Relaxed structures: SrO

In SrO, a fraction x of the Sr atoms was replaced by Pb. Every composition used one cell of 8 atoms with 4 of these sites, and the atoms and the lattice relaxed.

SrO (Fm-3m), relaxed in r2SCAN (our DFT code):
{"group": "Fm-3m", "cell": {"a": 5.16}, "sites": [["O", "4b", 0, 0, 0.5], ["Sr", "4a", 0, 0, 0]]}

SrO (Fm-3m), relaxed in WC (SIESTA):
{"group": "Fm-3m", "cell": {"a": 5.13}, "sites": [["O", "4b", 0, 0, 0.5], ["Sr", "4a", 0, 0, 0]]}

Sr3PbO4 (Pm-3m), unstable to distortion according to a learned potential, relaxed in PBEsol (our DFT code):
{"group": "Pm-3m", "cell": {"a": 5.133}, "sites": [["O", "1b", 0.5, 0.5, 0.5], ["O", "3d", 0, 0, 0.5], ["Pb", "1a", 0, 0, 0], ["Sr", "3c", 0, 0.5, 0.5]]}

Sr3PbO4 (Pm-3m), unstable to distortion according to a learned potential, relaxed in SCAN (VASP):
{"group": "Pm-3m", "cell": {"a": 5.167}, "sites": [["O", "1b", 0.5, 0.5, 0.5], ["O", "3d", 0, 0, 0.5], ["Pb", "1a", 0, 0, 0], ["Sr", "3c", 0, 0.5, 0.5]]}

Sr3PbO4 (Pm-3m), unstable to distortion according to a learned potential, relaxed in WC (SIESTA):
{"group": "Pm-3m", "cell": {"a": 5.147}, "sites": [["O", "1b", 0.5, 0.5, 0.5], ["O", "3d", 0, 0, 0.5], ["Pb", "1a", 0, 0, 0], ["Sr", "3c", 0, 0.5, 0.5]]}

SrPbO2 (P4/mmm), relaxed in r2SCAN (our DFT code):
{"group": "P4/mmm", "cell": {"a": 3.672, "c": 5.163}, "sites": [["O", "1b", 0, 0, 0.5], ["O", "1c", 0.5, 0.5, 0], ["Pb", "1a", 0, 0, 0], ["Sr", "1d", 0.5, 0.5, 0.5]]}

SrPbO2 (P4/mmm), relaxed in SCAN (VASP):
{"group": "P4/mmm", "cell": {"a": 3.669, "c": 5.158}, "sites": [["O", "1b", 0, 0, 0.5], ["O", "1c", 0.5, 0.5, 0], ["Pb", "1a", 0, 0, 0], ["Sr", "1d", 0.5, 0.5, 0.5]]}

SrPbO2 (P4/mmm), relaxed in WC (SIESTA):
{"group": "P4/mmm", "cell": {"a": 3.659, "c": 5.146}, "sites": [["O", "1b", 0, 0, 0.5], ["O", "1c", 0.5, 0.5, 0], ["Pb", "1a", 0, 0, 0], ["Sr", "1d", 0.5, 0.5, 0.5]]}

SrPb3O4 (Pm-3m), unstable to distortion according to a learned potential, relaxed in PBEsol (our DFT code):
{"group": "Pm-3m", "cell": {"a": 5.164}, "sites": [["O", "1a", 0, 0, 0], ["O", "3c", 0, 0.5, 0.5], ["Pb", "3d", 0, 0, 0.5], ["Sr", "1b", 0.5, 0.5, 0.5]]}

SrPb3O4 (Pm-3m), unstable to distortion according to a learned potential, relaxed in SCAN (VASP):
{"group": "Pm-3m", "cell": {"a": 5.193}, "sites": [["O", "1a", 0, 0, 0], ["O", "3c", 0, 0.5, 0.5], ["Pb", "3d", 0, 0, 0.5], ["Sr", "1b", 0.5, 0.5, 0.5]]}

SrPb3O4 (Pm-3m), unstable to distortion according to a learned potential, relaxed in WC (SIESTA):
{"group": "Pm-3m", "cell": {"a": 5.186}, "sites": [["O", "1a", 0, 0, 0], ["O", "3c", 0, 0.5, 0.5], ["Pb", "3d", 0, 0, 0.5], ["Sr", "1b", 0.5, 0.5, 0.5]]}

PbO (Fm-3m), relaxed in SCAN (VASP):
{"group": "Fm-3m", "cell": {"a": 5.208}, "sites": [["O", "4b", 0, 0, 0.5], ["Pb", "4a", 0, 0, 0]]}

PbO (Fm-3m), relaxed in WC (SIESTA):
{"group": "Fm-3m", "cell": {"a": 5.207}, "sites": [["O", "4b", 0, 0, 0.5], ["Pb", "4a", 0, 0, 0]]}
